Relaxed structures: YScGe2

In YScGe2, every Y atom was replaced by Ca, La or Lu. Each began in the structure of YScGe2, and the atoms and the lattice relaxed within its symmetry.

YScGe2 (Amm2), relaxed in PBEsol (our DFT code):
{"group": "Amm2", "cell": {"a": 3.828, "b": 4.125, "c": 10.328}, "sites": [["Ge", "2a", 0, 0, 0.2747], ["Ge", "2b", 0.5, 0, 0.4475], ["Sc", "2b", 0.5, 0, 0.7251], ["Y", "2a", 0, 0, 0.0006]]}

YScGe2 (Amm2), relaxed in AM05 (VASP):
{"group": "Amm2", "cell": {"a": 3.831, "b": 4.129, "c": 10.347}, "sites": [["Ge", "2a", 0, 0, 0.2747], ["Ge", "2b", 0.5, 0, 0.4476], ["Sc", "2b", 0.5, 0, 0.7251], ["Y", "2a", 0, 0, 0.0006]]}

YScGe2 (Amm2), relaxed in TPSS (VASP):
{"group": "Amm2", "cell": {"a": 3.868, "b": 4.156, "c": 10.426}, "sites": [["Ge", "2a", 0, 0, 0.2741], ["Ge", "2b", 0.5, 0, 0.4483], ["Sc", "2b", 0.5, 0, 0.7255], ["Y", "2a", 0, 0, 0.0001]]}

CaScGe2 (Amm2), relaxed in PBEsol (our DFT code):
{"group": "Amm2", "cell": {"a": 3.819, "b": 4.213, "c": 10.437}, "sites": [["Ca", "2a", 0, 0, 0.0027], ["Ge", "2a", 0, 0, 0.2761], ["Ge", "2b", 0.5, 0, 0.4402], ["Sc", "2b", 0.5, 0, 0.729]]}

CaScGe2 (Amm2), relaxed in AM05 (VASP):
{"group": "Amm2", "cell": {"a": 3.829, "b": 4.22, "c": 10.466}, "sites": [["Ca", "2a", 0, 0, 0.0026], ["Ge", "2a", 0, 0, 0.2759], ["Ge", "2b", 0.5, 0, 0.4404], ["Sc", "2b", 0.5, 0, 0.7291]]}

CaScGe2 (Amm2), relaxed in TPSS (VASP):
{"group": "Amm2", "cell": {"a": 3.863, "b": 4.254, "c": 10.559}, "sites": [["Ca", "2a", 0, 0, 0.0022], ["Ge", "2a", 0, 0, 0.2752], ["Ge", "2b", 0.5, 0, 0.4406], ["Sc", "2b", 0.5, 0, 0.7299]]}

LaScGe2 (Amm2), relaxed in PBEsol (our DFT code):
{"group": "Amm2", "cell": {"a": 3.924, "b": 4.293, "c": 10.78}, "sites": [["Ge", "2a", 0, 0, 0.2762], ["Ge", "2b", 0.5, 0, 0.4373], ["La", "2a", 0, 0, 0.0035], ["Sc", "2b", 0.5, 0, 0.731]]}

LaScGe2 (Amm2), relaxed in AM05 (VASP):
{"group": "Amm2", "cell": {"a": 3.93, "b": 4.299, "c": 10.787}, "sites": [["Ge", "2a", 0, 0, 0.2762], ["Ge", "2b", 0.5, 0, 0.4378], ["La", "2a", 0, 0, 0.0032], ["Sc", "2b", 0.5, 0, 0.7308]]}

LaScGe2 (Amm2), relaxed in TPSS (VASP):
{"group": "Amm2", "cell": {"a": 3.97, "b": 4.331, "c": 10.874}, "sites": [["Ge", "2a", 0, 0, 0.276], ["Ge", "2b", 0.5, 0, 0.4385], ["La", "2a", 0, 0, 0.0029], ["Sc", "2b", 0.5, 0, 0.7307]]}

LuScGe2 (Amm2), relaxed in PBEsol (our DFT code):
{"group": "Amm2", "cell": {"a": 3.787, "b": 4.05, "c": 10.183}, "sites": [["Ge", "2a", 0, 0, 0.2732], ["Ge", "2b", 0.5, 0, 0.4501], ["Lu", "2a", 0, 0, 0.9998], ["Sc", "2b", 0.5, 0, 0.7249]]}

LuScGe2 (Amm2), relaxed in AM05 (VASP):
{"group": "Amm2", "cell": {"a": 3.79, "b": 4.059, "c": 10.206}, "sites": [["Ge", "2a", 0, 0, 0.2732], ["Ge", "2b", 0.5, 0, 0.4501], ["Lu", "2a", 0, 0, 0.9998], ["Sc", "2b", 0.5, 0, 0.7249]]}

LuScGe2 (Amm2), relaxed in TPSS (VASP):
{"group": "Amm2", "cell": {"a": 3.759, "b": 4.013, "c": 10.104}, "sites": [["Ge", "2a", 0, 0, 0.2728], ["Ge", "2b", 0.5, 0, 0.4506], ["Lu", "2a", 0, 0, 0.9999], ["Sc", "2b", 0.5, 0, 0.7247]]}

CaScGe2 (Amm2), held on the lattice of YScGe2, relaxed in r2SCAN (our DFT code):
{"group": "Amm2", "cell": {"a": 3.868, "b": 4.161, "c": 10.43}, "sites": [["Ca", "2a", 0, 0, 0.0032], ["Ge", "2a", 0, 0, 0.2762], ["Ge", "2b", 0.5, 0, 0.439], ["Sc", "2b", 0.5, 0, 0.7296]]}

CaScGe2 (Amm2), held on the lattice of YScGe2, relaxed in PBEsol (our DFT code):
{"group": "Amm2", "cell": {"a": 3.828, "b": 4.125, "c": 10.328}, "sites": [["Ca", "2a", 0, 0, 0.0031], ["Ge", "2a", 0, 0, 0.2763], ["Ge", "2b", 0.5, 0, 0.4404], ["Sc", "2b", 0.5, 0, 0.7282]]}

CaScGe2 (Amm2), held on the lattice of YScGe2, relaxed in AM05 (VASP):
{"group": "Amm2", "cell": {"a": 3.831, "b": 4.129, "c": 10.347}, "sites": [["Ca", "2a", 0, 0, 0.003], ["Ge", "2a", 0, 0, 0.2761], ["Ge", "2b", 0.5, 0, 0.4407], ["Sc", "2b", 0.5, 0, 0.7282]]}

CaScGe2 (Amm2), held on the lattice of YScGe2, relaxed in TPSS (VASP):
{"group": "Amm2", "cell": {"a": 3.868, "b": 4.156, "c": 10.426}, "sites": [["Ca", "2a", 0, 0, 0.0026], ["Ge", "2a", 0, 0, 0.2755], ["Ge", "2b", 0.5, 0, 0.441], ["Sc", "2b", 0.5, 0, 0.7289]]}
